Relaxed structures: W6Cr7

Films of W6Cr7 with (10-11) faces were cut to different thicknesses. Each has the bulk's composition, and bare surfaces. The in-plane lattice was held at the bulk's, and all atoms relaxed.

The (10-11) surface of W6Cr7 (R-3m), 4.1 Å film, relaxed in PBE (doubtful):
13
Lattice="4.8211 0 0 -2.4105 8.9879 0 0 0 16.7293" pbc="T T F"
Cr 0 6.766 6.802
W 2.411 5.466 6.907
W 2.411 8.144 7.147
Cr 1.181 1.532 7.807
Cr 3.64 1.532 7.807
W 0 4.141 7.849
Cr 0 8.342 8.365
W 2.411 3.555 8.88
Cr -1.229 6.164 8.923
Cr 1.229 6.164 8.923
W 2.411 8.539 9.582
W 0 2.23 9.822
Cr 2.411 0.93 9.927

The (10-11) surface of W6Cr7 (R-3m), 8.2 Å film, relaxed in PBE (doubtful):
26
Lattice="4.8211 0 0 -2.4105 8.9879 0 0 0 20.8537" pbc="T T F"
W 2.411 4.882 6.845
Cr 0 6.318 6.815
W 2.411 8.095 7.294
W 0 3.905 7.78
Cr 1.197 1.55 7.889
Cr 3.624 1.55 7.889
Cr 0 8.484 8.259
Cr -1.209 6.265 8.676
Cr 1.209 6.265 8.676
W 2.411 3.758 9.128
W 2.411 8.564 9.855
Cr 2.411 1.087 10.046
W 0 2.237 10.239
W 0 4.813 10.614
Cr 2.411 5.963 10.808
W 0 7.474 10.998
W 2.411 3.292 11.726
Cr 1.209 0.785 12.177
Cr 3.612 0.785 12.177
Cr 2.411 7.554 12.595
Cr -1.197 5.5 12.965
Cr 1.197 5.5 12.965
W 0 3.145 13.073
W 0 7.942 13.559
Cr 0 0.732 14.039
W 2.411 2.167 14.008

The (10-11) surface of W6Cr7 (R-3m), 12.4 Å film, relaxed in PBE (doubtful):
39
Lattice="4.8211 0 0 -2.4105 8.9879 0 0 0 24.9781" pbc="T T F"
Cr 0 6.301 6.823
W 2.411 4.802 6.882
W 2.411 8.08 7.28
W 0 3.865 7.801
Cr 1.21 1.535 7.878
Cr 3.611 1.535 7.878
Cr 0 8.481 8.246
Cr -1.207 6.249 8.65
Cr 1.207 6.249 8.65
W 2.411 3.737 9.197
W 2.411 8.564 9.809
Cr 2.411 1.105 10.049
W 0 2.243 10.22
W 0 4.792 10.597
Cr 2.411 5.963 10.803
W 0 7.472 11.008
W 2.411 3.278 11.849
Cr 1.229 0.785 12.103
Cr 3.592 0.785 12.103
Cr 2.411 7.696 12.489
Cr -1.181 5.619 12.875
Cr 1.181 5.619 12.875
W 0 3.125 13.129
W 0 7.919 13.97
Cr 0 0.441 14.175
W 2.411 1.612 14.381
W 2.411 4.161 14.758
Cr 0 5.299 14.929
W 2.411 6.828 15.169
W 0 2.667 15.781
Cr 1.203 0.155 16.328
Cr 3.618 0.155 16.328
Cr 0 6.91 16.732
Cr -1.201 4.869 17.1
Cr 1.201 4.869 17.1
W 2.411 2.538 17.177
W 2.411 7.312 17.698
W 0 1.602 18.096
Cr 2.411 0.103 18.155
